Computed properties of ZrSi5C4Ge2 (P3m1)

ZrSi5C4Ge2 was built from SnSi5C4Ge2 (P3m1; itself made from SiC by substitution) by replacing Sn by Zr.

The DFT code relaxed the cell in PBEsol, with the DFT code's soft PAW datasets, plane waves to 420 eV, Gaussian smearing of 0.1 eV. A copy was also relaxed with the machine-learned potential SevenNet-0.

Computing times, on virtual CPUs of a shared Intel Xeon (Granite Rapids) server
Method | k-points | One run
PBEsol | 11×11×2 | 82 s on 1 CPU
r2SCAN | 11×11×2 | 8.1 min on 1 CPU
SevenNet-0 | n/a | under 1 s on 1 CPU
One run is the wall time to compute the 12-atom cell from scratch, at fixed geometry with those k-points, plus any analysis of its bands, orbitals and charges, which differs between methods.

A machine-learned potential finds that this structure, once disturbed, distorts and gains at least 23 meV per atom. The density of states is a broadened average over interpolated bands, and can be 20% or more from the value at the Fermi level itself. The formation energy's elemental references include diamond-cubic C.

data_ZrSi5C4Ge2
_symmetry_space_group_name_H-M 'P3m1'
_symmetry_Int_Tables_number 156
_cell_length_a 3.276
_cell_length_b 3.276
_cell_length_c 18.109
_cell_angle_alpha 90
_cell_angle_beta 90
_cell_angle_gamma 120
loop_
_atom_site_label
_atom_site_fract_x
_atom_site_fract_y
_atom_site_fract_z
C1 0.3333 0.6667 0.8883
C2 0.3333 0.6667 0.361
C3 0.6667 0.3333 0.7513
C4 0.6667 0.3333 0.0256
Si1 0.6667 0.3333 0.8534
Si2 0 0 0.3325
Si3 0.6667 0.3333 0.129
Si4 0.3333 0.6667 0.4675
Si5 0.3333 0.6667 0.9918
Ge1 0 0 0.2
Ge2 0 0 0.5474
Zr1 0 0 0.6983

At 0 K, SevenNet-0 finds a vibration that is very soft or unstable. In PBEsol it is unstable against its elements.

Formation energy (eV/atom): PBEsol gives 0.157, SevenNet-0 gives 0.082
Volume per atom (Å³): PBEsol gives 14.02, SevenNet-0 gives 14.37
Density of states within 0.4 eV of E_F (states/eV per atom): PBEsol gives 0.27

It has no band gap in PBEsol, and the states at the Fermi level are mainly Si p, Zr d and Ge p. The tight-binding model GFN1-xTB has no result, as it failed a test of convergence.